Relaxed structures: CuAlI4

Sheets with different numbers of (100) layers were taken from layered CuAlI4, stacked as in the bulk. Indices refer to the conventional cell of the ordered crystal (C2/m). On the hexagonal axes of the simpler crystal in which Al and Cu aren't told apart, (100) is of the type {0001}. Each sheet stands free in vacuum, and its atoms and in-plane lattice relaxed.

A sheet of CuAlI4 (C2/m), 1 layer, relaxed in PBE+D3(BJ) (GPAW):
6
Lattice="3.9946 0 0 0 6.9383 0 0 0 16.2618" pbc="T T F"
I 1.997 5.842 6.474
I 0 2.233 6.594
Al 0 0 8.131
Cu 1.997 3.469 8.131
I 0 4.705 9.668
I 1.997 1.096 9.787

A sheet of CuAlI4 (C2/m), 2 layers, relaxed in PBE+D3(BJ) (GPAW):
12
Lattice="3.9892 0 0 0 6.9398 0 0 0 22.8946" pbc="T T F"
I 1.995 5.834 6.451
I 0 2.247 6.591
Al 0 6.931 8.084
Cu 1.995 3.417 8.237
I 0 4.715 9.67
I 1.995 1.085 9.753
I 0 0.114 13.142
I 1.995 3.424 13.225
Cu 0 4.722 14.657
Al 1.995 1.208 14.811
I 1.995 5.892 16.304
I 0 2.305 16.444

A sheet of CuAlI4 (C2/m), 3 layers, relaxed in PBE+D3(BJ) (GPAW):
18
Lattice="3.9895 0 0 0 6.935 0 0 0 29.5274" pbc="T T F"
I 1.995 5.825 6.455
I 0 2.241 6.598
Al 0 6.92 8.088
Cu 1.995 3.406 8.25
I 0 4.704 9.674
I 1.995 1.076 9.759
I 0 0.085 13.133
I 1.995 3.427 13.211
Al 1.995 1.198 14.764
Cu 0 4.666 14.764
I 1.995 5.905 16.317
I 0 2.312 16.394
I 1.995 1.321 19.768
I 0 4.628 19.853
Cu 1.995 5.926 21.277
Al 0 2.412 21.44
I 0 0.156 22.93
I 1.995 3.507 23.073
